Relaxed structures: La4Bi2AsN2

Films of La4Bi2AsN2 with (010) faces were cut to different thicknesses. Each has the bulk's composition, and bare surfaces. Indices refer to the conventional cell of the ordered crystal (C2/m). The in-plane lattice was held at the bulk's, and all atoms relaxed.

La4Bi2AsN2 (C2/m), relaxed in PBEsol:
{"group": "C2/m", "cell": {"a": 16.194, "b": 4.157, "c": 9.092, "beta": 118.25}, "sites": [["As", "2a", 0, 0, 0], ["Bi", "4i", 0.1019, 0, 0.5544], ["La", "4i", 0.0245, 0.5, 0.7913], ["La", "4i", 0.2204, 0, 0.1311], ["N", "4i", 0.177, 0.5, 0.9809]]}

The (010) surface of La4Bi2AsN2 (C2/m), 4.2 Å film, relaxed in r2SCAN:
18
Lattice="14.4898 0.0227 0 -0.8999 9.2181 0 0 0 15.0784" pbc="T T F"
La 0.836 2.51 5.333
La 12.754 6.731 5.333
N 2.76 2.341 6.242
N 10.83 6.9 6.242
As 0 0 6.653
Bi 12.82 3.741 7.104
Bi 0.77 5.5 7.104
La 3.792 4.03 7.439
La 9.798 5.211 7.439
La 3.003 0.591 7.639
La 10.587 8.65 7.639
Bi 8.465 0.902 7.974
Bi 5.125 8.339 7.974
As 6.795 4.62 8.425
N 4.035 2.28 8.837
N 9.554 6.961 8.837
La 5.959 2.11 9.745
La 7.631 7.13 9.745

The (010) surface of La4Bi2AsN2 (C2/m), 4.2 Å film, relaxed in PBEsol:
18
Lattice="14.337 -0.0009 0 -0.9051 9.0468 0 0 0 15.0784" pbc="T T F"
La 0.834 2.474 5.322
La 12.598 6.572 5.322
N 2.736 2.301 6.252
N 10.696 6.745 6.252
As 0 0 6.664
Bi 12.675 3.618 7.074
Bi 0.757 5.428 7.074
La 3.747 3.972 7.448
La 9.685 5.074 7.448
La 2.969 0.551 7.631
La 10.463 8.495 7.631
Bi 8.378 0.904 8.005
Bi 5.054 8.142 8.005
As 6.716 4.523 8.414
N 3.98 2.222 8.827
N 9.452 6.824 8.827
La 5.882 2.049 9.756
La 7.55 6.997 9.756

The (010) surface of La4Bi2AsN2 (C2/m), 6.2 Å film, relaxed in r2SCAN:
27
Lattice="14.4898 0.0227 0 -0.8999 9.2181 0 0 0 17.1568" pbc="T T F"
As 6.795 4.62 6.293
La 3.733 4.012 6.645
La 9.857 5.228 6.645
N 2.199 2.24 6.662
La 0.138 2.39 6.655
La 13.451 6.85 6.655
N 11.391 7.001 6.662
Bi 8.695 0.471 7.044
Bi 4.895 8.77 7.044
As 0 0 8.578
La 3.042 1.036 8.578
La 6.667 2.715 8.578
N 4.349 3.061 8.578
Bi 12.195 3.769 8.578
Bi 1.395 5.472 8.578
N 9.241 6.18 8.578
La 6.923 6.526 8.578
La 10.548 8.205 8.578
Bi 8.695 0.471 10.113
Bi 4.895 8.77 10.113
N 2.199 2.24 10.495
La 0.138 2.39 10.502
La 3.733 4.012 10.511
La 9.857 5.228 10.511
La 13.451 6.85 10.502
N 11.391 7.001 10.495
As 6.795 4.62 10.864

The (010) surface of La4Bi2AsN2 (C2/m), 6.2 Å film, relaxed in PBEsol:
27
Lattice="14.337 -0.0009 0 -0.9051 9.0468 0 0 0 17.1568" pbc="T T F"
As 6.716 4.523 6.301
N 2.186 2.205 6.682
La 0.122 2.353 6.661
La 3.678 3.968 6.654
La 9.754 5.078 6.654
La 13.31 6.693 6.661
N 11.245 6.841 6.682
Bi 8.619 0.462 7.055
Bi 4.813 8.584 7.055
As 0 0 8.578
La 2.999 1.011 8.578
La 6.576 2.649 8.578
N 4.292 3.025 8.578
Bi 12.109 3.712 8.578
Bi 1.323 5.334 8.578
N 9.14 6.021 8.578
La 6.856 6.397 8.578
La 10.432 8.035 8.578
Bi 8.619 0.462 10.102
Bi 4.813 8.584 10.102
N 2.186 2.205 10.475
La 0.122 2.353 10.496
La 3.678 3.968 10.503
La 9.754 5.078 10.503
La 13.31 6.693 10.496
N 11.245 6.841 10.475
As 6.716 4.523 10.856

The (010) surface of La4Bi2AsN2 (C2/m), 8.3 Å film, relaxed in r2SCAN:
36
Lattice="14.4898 0.0227 0 -0.8999 9.2181 0 0 0 19.2352" pbc="T T F"
N 2.334 2.297 6.546
La 0.261 2.351 6.451
As 6.795 4.62 6.475
N 11.256 6.944 6.546
La 13.329 6.89 6.451
La 3.761 4.086 6.806
La 9.829 5.155 6.806
Bi 8.623 0.403 6.927
Bi 4.967 8.837 6.927
As 0 0 8.198
La 3.131 0.958 8.394
La 10.459 8.282 8.394
La 6.679 2.607 8.586
N 4.386 2.979 8.648
Bi 12.623 4.093 8.561
Bi 0.967 5.148 8.561
N 9.204 6.262 8.648
La 6.911 6.634 8.586
N 2.409 1.642 10.588
La 0.116 2.014 10.65
La 13.474 7.227 10.65
N 11.181 7.599 10.588
Bi 8.662 0.55 10.674
Bi 4.928 8.69 10.674
La 3.664 3.662 10.842
La 9.926 5.579 10.842
As 6.795 4.62 11.037
Bi 12.662 4.24 12.309
Bi 0.928 5.001 12.309
La 3.034 0.534 12.429
La 10.556 8.707 12.429
N 4.461 2.324 12.689
N 9.129 6.917 12.689
As 0 0 12.76
La 6.534 2.27 12.784
La 7.056 6.971 12.784

The (010) surface of La4Bi2AsN2 (C2/m), 8.3 Å film, relaxed in PBEsol:
36
Lattice="14.337 -0.0009 0 -0.9051 9.0468 0 0 0 19.2352" pbc="T T F"
La 0.216 2.358 6.506
As 6.716 4.523 6.473
La 13.216 6.688 6.506
N 2.288 2.305 6.593
N 11.144 6.741 6.593
La 3.697 4.079 6.86
La 9.735 4.967 6.86
Bi 8.543 0.414 6.986
Bi 4.889 8.632 6.986
As 0 0 8.208
La 3.078 0.936 8.391
La 10.354 8.11 8.391
La 6.596 2.559 8.604
La 6.836 6.487 8.604
N 4.329 2.933 8.661
Bi 12.454 3.988 8.665
Bi 0.978 5.058 8.665
N 9.103 6.113 8.661
Bi 8.599 0.534 10.57
N 2.387 1.59 10.575
La 0.12 1.964 10.631
La 13.312 7.082 10.631
N 11.045 7.456 10.575
Bi 4.833 8.512 10.57
La 3.638 3.587 10.845
La 9.794 5.459 10.845
As 6.716 4.523 11.027
Bi 12.51 4.109 12.249
Bi 0.922 4.937 12.249
La 3.019 0.444 12.375
La 10.413 8.602 12.375
N 4.428 2.218 12.642
N 9.003 6.828 12.642
La 6.5 2.165 12.729
La 6.931 6.881 12.729
As 0 0 12.762
